Hexagonal Ti4GaC2O from first principles

This crystal was built from Ti4GaC2S (P-6m2) by replacing S by O.

Method
We optimised the atoms and lattice with plane-wave r2SCAN in our DFT code, keeping the symmetry. For comparison we relaxed it with the hybrid HSE06 (our DFT code) and PBEsol (our DFT code).

Computing times, on virtual CPUs of a shared AMD EPYC server
Method | k-points | One run
r2SCAN (our DFT code) | 13×13×3 | 49 s on 1 CPU
r2SCAN (VASP) | 13×13×3 | not given
PBEsol (our DFT code) | 13×13×3 | 32 s on 1 CPU
r2SCAN (our DFT code, second run) | 13×13×3 | 30 s on 1 CPU
HSEsol (our DFT code) | 11×11×3 | 1.7 min on 4 CPUs
HSE06 (our DFT code) | 11×11×3 | 1.9 min on 4 CPUs
RPA@r2SCAN (VASP) | n/a | not given
PBEsol+DMFT (w2dynamics) | 20×20×4 | not given
One run is the wall time to compute the 8-atom cell from scratch, at fixed geometry with those k-points, plus any analysis of its bands, orbitals and charges, which differs between methods. The RPA's time for a cell covers about twenty starts of its program, on the primitive cell and several k-meshes, which count as one run. DMFT's k-points and times are for primitive cells, which can have fewer atoms, and one run covers its bands and all the iterations of its loop.

The formation energy's elemental references include diamond-cubic C. HSE06 tends to make a metal's bands too wide and its moments too large, so a GGA is often nearer to measurement. The density of states is a broadened average over interpolated bands, and can be 20% or more from the value at the Fermi level itself.

Structure
The crystal is hexagonal (P-6m2). Its primitive cell in POSCAR format:
Ti4GaC2O
1.0
3.0268 0 0
-1.5134 2.6213 0
0 0 11.8472
C O Ti Ga
2 1 4 1
Direct
0.6667 0.3333 0.2829
0.6667 0.3333 0.7171
0.3333 0.6667 0.5
0 0 0.3807
0 0 0.6193
0.3333 0.6667 0.1855
0.3333 0.6667 0.8145
0 0 0

Stability
At 0 K, PBEsol finds no imaginary vibration at the zone centre. The RPA's numerical error is about 5 meV per atom in a crystal with a clear gap and 15 in one without, or at times three times that, so it doesn't resolve smaller differences. In RPA@r2SCAN (VASP), at the r2SCAN geometry, this crystal's formation energy from the elements is −1.332 eV/atom.

Properties
Property | Method and value
Formation energy (eV/atom) | r2SCAN gives −1.442, HSE06 gives −1.401, PBEsol gives −1.367
Volume per atom (Å³) | r2SCAN gives 11.75, HSE06 gives 11.60, PBEsol gives 11.51
Bulk modulus (GPa) | PBEsol gives 187
Density of states at E_F (states/eV per atom) | r2SCAN gives 0.36, HSE06 gives 0.28, PBEsol gives 0.37
Shear modulus (GPa) | PBEsol gives 136
Debye temperature from elasticity (K) | PBEsol gives 729

It has no band gap in r2SCAN, and the states at the Fermi level are mainly Ti d. It has none in HSEsol or HSE06 either. The machine-learned potential MACE-MPA-0 disagrees on the shear modulus, giving 87 GPa. Dynamical mean-field theory (PBEsol+DMFT in w2dynamics; U = 4.6 eV and J = 0.57 eV on Ti d; a static U of 8 eV on O p) describes the paramagnet at 600 K. Such results depend on U and J, and some true Mott insulators stay metals. The paramagnet is a Fermi liquid. It has a mass enhancement of 1.1 and no large unscreened d moment.